Relaxed structures: Ti4CuAl

One point defect at a time was put into Ti4CuAl: Cu-on-Ti antisite (next to 4 Al and 8 Ti); Cu vacancy; Ti-on-Cu antisite. The perfect cell has 24 atoms. Its lattice was held, and the atoms relaxed.

A neutral Cu-on-Ti antisite (next to 4 Al and 8 Ti) in Ti4CuAl (P4/mmm), 24-atom cell, relaxed in r2SCAN (VASP):
{"group": "I4mm", "cell": {"a": 5.847, "c": 22.386}, "sites": [["Al", "8c", 0.2402, 0.2402, 0.247], ["Cu", "2a", 0, 0, 0.0002], ["Cu", "2a", 0, 0, 0.1641], ["Cu", "2a", 0, 0, 0.5023], ["Cu", "4b", 0, 0.5, 0.0005], ["Ti", "2a", 0, 0, 0.3373], ["Ti", "2a", 0, 0, 0.6638], ["Ti", "2a", 0, 0, 0.8348], ["Ti", "4b", 0, 0.5, 0.1646], ["Ti", "4b", 0, 0.5, 0.3346], ["Ti", "8c", 0.2485, 0.2485, 0.0799], ["Ti", "8c", 0.25, 0.25, 0.9227]]}

A neutral Cu-on-Ti antisite (next to 4 Al and 8 Ti) in Ti4CuAl (P4/mmm), 24-atom cell, relaxed in PBEsol (VASP):
{"group": "I4mm", "cell": {"a": 5.676, "c": 23.129}, "sites": [["Al", "8c", 0.2454, 0.2454, 0.2473], ["Cu", "2a", 0, 0, 0.002], ["Cu", "2a", 0, 0, 0.1643], ["Cu", "2a", 0, 0, 0.5022], ["Cu", "4b", 0, 0.5, 0.0007], ["Ti", "2a", 0, 0, 0.338], ["Ti", "2a", 0, 0, 0.6613], ["Ti", "2a", 0, 0, 0.8373], ["Ti", "4b", 0, 0.5, 0.1637], ["Ti", "4b", 0, 0.5, 0.3354], ["Ti", "8c", 0.2494, 0.2494, 0.0786], ["Ti", "8c", 0.2498, 0.2498, 0.9229]]}

A neutral Cu vacancy in Ti4CuAl (P4/mmm), 24-atom cell, relaxed in r2SCAN (VASP):
{"group": "I4/mmm", "cell": {"a": 5.847, "c": 22.386}, "sites": [["Al", "8f", 0.25, 0.25, 0.25], ["Cu", "2b", 0, 0, 0.5], ["Cu", "4c", 0, 0.5, 0], ["Ti", "4e", 0, 0, 0.1625], ["Ti", "4e", 0, 0, 0.3388], ["Ti", "8g", 0, 0.5, 0.1623], ["Ti", "16m", 0.245, 0.245, 0.0747]]}

A neutral Cu vacancy in Ti4CuAl (P4/mmm), 24-atom cell, relaxed in PBEsol (VASP):
{"group": "I4/mmm", "cell": {"a": 5.676, "c": 23.129}, "sites": [["Al", "8f", 0.25, 0.25, 0.25], ["Cu", "2b", 0, 0, 0.5], ["Cu", "4c", 0, 0.5, 0], ["Ti", "4e", 0, 0, 0.1597], ["Ti", "4e", 0, 0, 0.3414], ["Ti", "8g", 0, 0.5, 0.1597], ["Ti", "16m", 0.2457, 0.2457, 0.0736]]}

A neutral Ti-on-Cu antisite in Ti4CuAl (P4/mmm), 24-atom cell, relaxed in r2SCAN (VASP):
{"group": "I4/mmm", "cell": {"a": 5.847, "c": 22.386}, "sites": [["Al", "8f", 0.25, 0.25, 0.25], ["Cu", "2b", 0, 0, 0.5], ["Cu", "4c", 0, 0.5, 0], ["Ti", "2a", 0, 0, 0], ["Ti", "4e", 0, 0, 0.163], ["Ti", "4e", 0, 0, 0.3338], ["Ti", "8g", 0, 0.5, 0.1659], ["Ti", "16m", 0.2492, 0.2492, 0.4206]]}

A neutral Ti-on-Cu antisite in Ti4CuAl (P4/mmm), 24-atom cell, relaxed in PBEsol (VASP):
{"group": "I4/mmm", "cell": {"a": 5.676, "c": 23.129}, "sites": [["Al", "8f", 0.25, 0.25, 0.25], ["Cu", "2b", 0, 0, 0.5], ["Cu", "4c", 0, 0.5, 0], ["Ti", "2a", 0, 0, 0], ["Ti", "4e", 0, 0, 0.1622], ["Ti", "4e", 0, 0, 0.3349], ["Ti", "8g", 0, 0.5, 0.1642], ["Ti", "16m", 0.2497, 0.2497, 0.4216]]}
